Relaxed structures: Na2CdSiO4

In Na2CdSiO4, every Cd atom was replaced by Mg, Zn or Hg. Each began in the structure of Na2CdSiO4, and the atoms and the lattice relaxed within its symmetry.

Na2MgSiO4 (C2221), relaxed in PBEsol (VASP):
{"group": "C222_1", "cell": {"a": 7.636, "b": 7.716, "c": 7.029}, "sites": [["Mg", "4b", 0, 0.3078, 0.25], ["Na", "4a", 0.1985, 0, 0], ["Na", "4b", 0, 0.2975, 0.75], ["O", "8c", 0.0613, 0.17, 0.4699], ["O", "8c", 0.19, 0.4703, 0.1917], ["Si", "4a", 0.1897, 0, 0.5]]}

Na2ZnSiO4 (C2221), relaxed in r2SCAN (VASP):
{"group": "C222_1", "cell": {"a": 7.504, "b": 7.566, "c": 7.114}, "sites": [["Na", "4a", 0.2073, 0, 0], ["Na", "4b", 0, 0.2973, 0.75], ["O", "8c", 0.0589, 0.1731, 0.474], ["O", "8c", 0.1935, 0.4739, 0.1915], ["Si", "4a", 0.1888, 0, 0.5], ["Zn", "4b", 0, 0.3045, 0.25]]}

Na2HgSiO4 (C2221), relaxed in PBEsol (VASP):
{"group": "C222_1", "cell": {"a": 7.868, "b": 8.378, "c": 7.058}, "sites": [["Hg", "4b", 0, 0.3035, 0.25], ["Na", "4a", 0.1877, 0, 0], ["Na", "4b", 0, 0.3073, 0.75], ["O", "8c", 0.0634, 0.1585, 0.5002], ["O", "8c", 0.1974, 0.4991, 0.1963], ["Si", "4a", 0.1893, 0, 0.5]]}

Na2MgSiO4 (C2221), held on the lattice of Na2CdSiO4, relaxed in r2SCAN (VASP):
{"group": "C222_1", "cell": {"a": 7.819, "b": 8.192, "c": 7.057}, "sites": [["Mg", "4b", 0, 0.3041, 0.25], ["Na", "4a", 0.1857, 0, 0], ["Na", "4b", 0, 0.3063, 0.75], ["O", "8c", 0.0683, 0.1605, 0.4631], ["O", "8c", 0.1857, 0.4636, 0.1876], ["Si", "4a", 0.1935, 0, 0.5]]}

Na2MgSiO4 (C2221), held on the lattice of Na2CdSiO4, relaxed in PBEsol (VASP):
{"group": "C222_1", "cell": {"a": 7.856, "b": 8.212, "c": 7.062}, "sites": [["Mg", "4b", 0, 0.3041, 0.25], ["Na", "4a", 0.1863, 0, 0], ["Na", "4b", 0, 0.3036, 0.75], ["O", "8c", 0.0687, 0.1608, 0.4632], ["O", "8c", 0.1851, 0.4639, 0.1885], ["Si", "4a", 0.1941, 0, 0.5]]}
